Al4In3Ga (P4/mmm)

Al4In3Ga was built from Mg4In3Ga (P4/mmm) by replacing Mg by Al.

Method
Our DFT code relaxed the cell in r2SCAN, with our DFT code's soft PAW datasets, plane waves to 500 eV, Gaussian smearing of 0.1 eV. A copy was also relaxed with PBEsol (our DFT code) and the machine-learned potential PET-OMat-S.

Computing times, on virtual CPUs of a shared AMD EPYC server
Method | k-points | One run
r2SCAN (our DFT code) | 12×12×2 | 50 s on 1 CPU
r2SCAN (GPAW) | 12×12×2 | not given
PBEsol (our DFT code) | 12×12×2 | 32 s on 1 CPU
r2SCAN+rVV10 (VASP) | 12×12×2 | not given
HSE06 (our DFT code) | 10×10×2 | 45 s on 4 CPUs
HSE03 (our DFT code) | 10×10×2 | 41 s on 4 CPUs
PET-OMat-S | n/a | under 1 s on 1 CPU
One run is the wall time to compute the 8-atom cell from scratch, at fixed geometry with those k-points, plus any analysis of its bands, orbitals and charges, which differs between methods.

A machine-learned potential finds that this structure, once disturbed, distorts and gains at least 17 meV per atom. The density of states is a broadened average over interpolated bands, and can be 20% or more from the value at the Fermi level itself.

Structure
{"space_group": "P4/mmm (No. 123)", "abc_angstrom": [3.156, 3.156, 16.119], "angles": [90, 90, 90], "sites": [["Al", "2g", 0, 0, 0.1312], ["Al", "2g", 0, 0, 0.3959], ["Ga", "1d", 0.5, 0.5, 0.5], ["In", "1c", 0.5, 0.5, 0], ["In", "2h", 0.5, 0.5, 0.2623]]}

Properties
Formation energy (eV/atom): r2SCAN gives 0.187, PBEsol gives 0.127, PET-OMat-S gives 0.150
Volume per atom (Å³): r2SCAN gives 20.06, PBEsol gives 20.05, PET-OMat-S gives 20.93
Bulk modulus (GPa): PET-OMat-S gives 51
Density of states at E_F (states/eV per atom): r2SCAN gives 0.42, PBEsol gives 0.44
Highest phonon at Γ (cm⁻¹): PBEsol gives 219, PET-OMat-S gives 207

It has no band gap in r2SCAN. It has none in HSE06 or HSE03 either.

Stability
At 0 K, PET-OMat-S finds it unstable, with imaginary vibration in a supercell of 32 atoms (down to 56i cm⁻¹). In r2SCAN it is unstable against its elements.